Relaxed structures: In2Al3As5

In In2Al3As5 at 1 GPa, every As atom was replaced by P or Sb. Each began in the structure of In2Al3As5, and the atoms and the lattice relaxed at 1 GPa within its symmetry.

In2Al3As5 (I-4m2), at 1 GPa, relaxed in CAM-B3LYP:
{"group": "I-4m2", "cell": {"a": 4.103, "c": 29.159}, "sites": [["Al", "2a", 0, 0, 0], ["Al", "4e", 0, 0, 0.2027], ["As", "2c", 0, 0.5, 0.25], ["As", "4f", 0, 0.5, 0.0466], ["As", "4f", 0, 0.5, 0.6561], ["In", "4e", 0, 0, 0.3986]]}

In2Al3P5 (I-4m2), at 1 GPa, relaxed in HSE06:
{"group": "I-4m2", "cell": {"a": 3.971, "c": 28.104}, "sites": [["Al", "2a", 0, 0, 0], ["Al", "4e", 0, 0, 0.2029], ["In", "4e", 0, 0, 0.3985], ["P", "2c", 0, 0.5, 0.25], ["P", "4f", 0, 0.5, 0.0463], ["P", "4f", 0, 0.5, 0.6567]]}

In2Al3P5 (I-4m2), at 1 GPa, relaxed in PBEsol:
{"group": "I-4m2", "cell": {"a": 3.965, "c": 27.987}, "sites": [["Al", "2a", 0, 0, 0], ["Al", "4e", 0, 0, 0.2029], ["In", "4e", 0, 0, 0.3985], ["P", "2c", 0, 0.5, 0.25], ["P", "4f", 0, 0.5, 0.0463], ["P", "4f", 0, 0.5, 0.6566]]}

In2Al3P5 (I-4m2), at 1 GPa, relaxed in r2SCAN:
{"group": "I-4m2", "cell": {"a": 3.973, "c": 28.132}, "sites": [["Al", "2a", 0, 0, 0], ["Al", "4e", 0, 0, 0.203], ["In", "4e", 0, 0, 0.3985], ["P", "2c", 0, 0.5, 0.25], ["P", "4f", 0, 0.5, 0.0462], ["P", "4f", 0, 0.5, 0.6568]]}

In2Al3Sb5 (I-4m2), at 1 GPa, relaxed in HSE06:
{"group": "I-4m2", "cell": {"a": 4.439, "c": 31.372}, "sites": [["Al", "2a", 0, 0, 0], ["Al", "4e", 0, 0, 0.2022], ["In", "4e", 0, 0, 0.3988], ["Sb", "2c", 0, 0.5, 0.25], ["Sb", "4f", 0, 0.5, 0.0472], ["Sb", "4f", 0, 0.5, 0.6551]]}

In2Al3Sb5 (I-4m2), at 1 GPa, relaxed in PBEsol:
{"group": "I-4m2", "cell": {"a": 4.429, "c": 31.214}, "sites": [["Al", "2a", 0, 0, 0], ["Al", "4e", 0, 0, 0.2022], ["In", "4e", 0, 0, 0.3989], ["Sb", "2c", 0, 0.5, 0.25], ["Sb", "4f", 0, 0.5, 0.0472], ["Sb", "4f", 0, 0.5, 0.655]]}

In2Al3Sb5 (I-4m2), at 1 GPa, relaxed in r2SCAN:
{"group": "I-4m2", "cell": {"a": 4.444, "c": 31.413}, "sites": [["Al", "2a", 0, 0, 0], ["Al", "4e", 0, 0, 0.2022], ["In", "4e", 0, 0, 0.3988], ["Sb", "2c", 0, 0.5, 0.25], ["Sb", "4f", 0, 0.5, 0.0471], ["Sb", "4f", 0, 0.5, 0.6552]]}

In2Al3Sb5 (I-4m2), at 1 GPa, relaxed in CAM-B3LYP:
{"group": "I-4m2", "cell": {"a": 4.425, "c": 31.456}, "sites": [["Al", "2a", 0, 0, 0], ["Al", "4e", 0, 0, 0.2021], ["In", "4e", 0, 0, 0.3989], ["Sb", "2c", 0, 0.5, 0.25], ["Sb", "4f", 0, 0.5, 0.0473], ["Sb", "4f", 0, 0.5, 0.6548]]}
